Crystal record: Cs4PtPdC4 (P-3m1)

The starting structure is that of Cs2PdC2 (P-3m1), with half of the Pd replaced by Pt in one ordered arrangement.

Structure relaxed by PBEsol in the program VASP. Also run on that structure: the hybrid HSE06@PBE (GPAW) and mBJ (VASP). Relaxed separately: the machine-learned potential PET-OMat-S.

Computing times, on virtual CPUs of a shared server
Method | k-points | One run
PBEsol (VASP) | 5×5×3 | not given
mBJ (VASP) | 5×5×3 | not given
HSE06@PBE (GPAW) | 3×3×1 | 64 s on 2 CPUs
PET-OMat-S | n/a | under 1 s on 1 CPU
One run is the wall time to compute the 10-atom cell from scratch, at fixed geometry with those k-points, plus any analysis of its bands, orbitals and charges, which differs between methods.

Spin-orbit coupling is left out of the properties listed below, though the crystal holds Pt. The formation energy's elemental references include diamond-cubic C.

The crystal is trigonal (P-3m1). Its primitive cell in extended XYZ format, in Å:
10
Lattice="5.5886 0 0 -2.7943 4.8399 0 0 0 10.4519" pbc="T T T"
C 0 0 3.257
C 0 0 1.984
C 0 0 8.467
C 0 0 7.195
Pd 0 0 0
Cs 0 3.227 1.431
Cs 2.794 1.613 3.818
Cs 0 3.227 6.633
Cs 2.794 1.613 9.021
Pt 0 0 5.226

At 0 K, PET-OMat-S finds no imaginary vibration in a supercell of 40 atoms.

Property | Method and value
Band gap (eV) | PBEsol gives 1.37, HSE06@PBE gives 2.38, mBJ gives 1.66
Formation energy (eV/atom) | PBEsol gives −0.001, PET-OMat-S gives −0.093
Volume per atom (Å³) | PBEsol gives 28.27, PET-OMat-S gives 30.19
Bulk modulus (GPa) | PET-OMat-S gives 31
Harmonic-mean electron mass (m_e) | PBEsol gives 0.387, mBJ gives 0.398
Harmonic-mean hole mass (m_e) | mBJ gives 0.54

In PBEsol the gap is indirect; the valence edge is mainly Pd d and Pt d.